Tetragonal Ta4CrGe2Si from first principles

The starting structure is that of Nb4CrSi3 (I4/mcm), with Nb replaced by Ta, and the Si on one of its sites replaced by Ge.

Method
VASP relaxed the atoms and the lattice in PBE, with PBE PAW potentials (Si, Cr_pv, Ge_d, Ta_pv), a 520 eV cutoff, Gaussian smearing of 0.1 eV and 6×6×6 k-points along the computed cell's own vectors. The spins are collinear and spin–orbit coupling is left out, so no moment has an orbital part. An atom's moment is the part within a sphere round it, so the atoms' moments needn't add up to the cell's. In a test, such moments on V to Ni lay typically 0.2 to 0.4 μB from measured ordered moments. In a test, a search of spin orders like the one below ended with antiparallel spins for three in four known antiferromagnets, and with parallel ones for seven in eight ferromagnets.

Computing times, on virtual CPUs of a shared server
Method | k-points | Work | Runs | Total CPU time
PBE (VASP) | 6×6×6 | 1 cell of 16 atoms, relaxed | 6 | 3.8 h
A total includes any relaxation, mostly from another method's geometry, and further runs for band edges, spin states, other properties or references, whose cells and meshes can differ.

The PBE formation energy is against the pure elements, each relaxed by the same method, and has no fitted corrections. In a test on known compounds, such values lay typically 0.05 eV per atom from measured enthalpies, and over 0.18 in one case of ten. It doesn't show whether the crystal is stable against other compounds.

Structure
The crystal is tetragonal (I4/mcm). Its 16-atom cell in POSCAR format:
Ta4CrGe2Si
1.0
-5.0342 5.0342 2.4796
5.0342 -5.0342 2.4796
5.0342 5.0342 -2.4796
Si Cr Ge Ta
2 2 4 8
Direct
0.25 0.25 0
0.75 0.75 0
0.25 0.75 0.5
0.75 0.25 0.5
0.6573 0.1573 0.8145
0.3427 0.8427 0.1855
0.1573 0.3427 0.5
0.8427 0.6573 0.5
0.5796 0.7165 0.2961
0.4204 0.2835 0.7039
0.0796 0.7835 0.8631
0.9204 0.2165 0.1369
0.2835 0.5796 0.8631
0.7165 0.4204 0.1369
0.2165 0.0796 0.2961
0.7835 0.9204 0.7039

Spin moments in μB, in the same order of atoms:
PBE: 0.00 0.00 1.90 −1.90 0.00 0.00 0.00 0.00 0.00 0.00 0.00 0.00 0.00 0.00 0.00 0.00

Results
Net spin moment of the 16-atom cell: PBE gives 0.00 μB
Formation energy: PBE gives −0.394 eV/atom
Volume: PBE gives 15.71 Å³ per atom

In PBE the state given has antiparallel spins that cancel, and no gap or one of under 0.1 eV. Its spins started with sizes of 3 μB on Cr. The crystal was first relaxed from a start with parallel spins, and one other pattern of signs was then tried at that geometry. That lay 19 meV per atom of Cr below the first state, so it was relaxed in its turn and is the one given. The first had no atom with a moment of 0.1 μB or more, with a net moment of 0.00 μB for this cell. An order that wasn't tried may lie lower. The relaxation kept the symmetry of the atoms and their starting spins. Any distortions of under 0.02 Å were then averaged out.